Trigonal Mg3Cd3Se4Te2 from first principles

The starting structure is that of CdSe (F-43m), with 1/3 of the Se replaced by Te and 1/2 of the Cd replaced by Mg in one ordered arrangement.

How was it computed?
The geometry is from PBEsol (VASP, 450 eV cutoff) under symmetry constraints. Values from the hybrid HSE06 (VASP), the machine-learned potential PET-OMAD-S+D3(BJ) and r2SCAN (GPAW) follow a separate relaxation.

Computing times, on virtual CPUs of a shared Intel Xeon server
Method | k-points | One run
PBEsol (VASP) | 6×6×1 | not given
r2SCAN (GPAW) | 6×6×1 | 3.5 min on 2 CPUs
r2SCANh (VASP) | 4×4×1 | not given
HSE06 (VASP) | 4×4×1 | not given
PET-OMAD-S+D3(BJ) | n/a | under 1 s on 1 CPU
One run is the wall time to compute the 12-atom cell from scratch, at fixed geometry with those k-points, plus any analysis of its bands, orbitals and charges, which differs between methods. Semilocal runs correct the energies, forces and stresses of r2SCANh (VASP) and HSE06 (VASP) for a coarse k-mesh, and a single run's time leaves them out.

Spin-orbit coupling is left out of the properties listed below, though the crystal holds Te. The HSE06 k-mesh is coarse, which can put its gap about 0.1 eV off.

Where are the atoms?
The crystal is trigonal (P3m1). Its primitive cell in extended XYZ format, in Å:
12
Lattice="4.3625 0 0 -2.1812 3.778 0 0 0 21.3153" pbc="T T T"
Mg 2.181 1.259 7.06
Mg 0 0 10.914
Mg 2.181 1.259 17.693
Se 2.181 1.259 4.491
Se 0 2.519 11.629
Se 2.181 1.259 15.123
Se 0 0 18.399
Cd 0 0 21.031
Cd 0 2.519 3.641
Cd 0 2.519 14.271
Te 0 2.519 0.839
Te 0 0 8.129

What does the calculation predict?
Property | PBEsol | HSE06 | PET-OMAD-S+D3(BJ) | r2SCAN
Band gap (eV) | 0.53 | 1.42 | n/a | 1.08
Formation energy (eV/atom) | −0.771 | −0.974 | −0.704 | −0.990
Volume per atom (Å³) | 29.28 | 29.80 | 28.24 | 29.68
Bulk modulus (GPa) | 45 | n/a | 48 | 46
Harmonic-mean electron mass (m_e) | 0.107 | 0.155 | n/a | 0.153
Harmonic-mean hole mass (m_e) | 0.29 | 0.37 | n/a | 0.37

In PBEsol the gap is direct; the valence edge is mainly Te p; the conduction edge is mainly Cd s and Se s.

What is known of its stability?
At 0 K, PBEsol finds no imaginary vibration at the zone centre.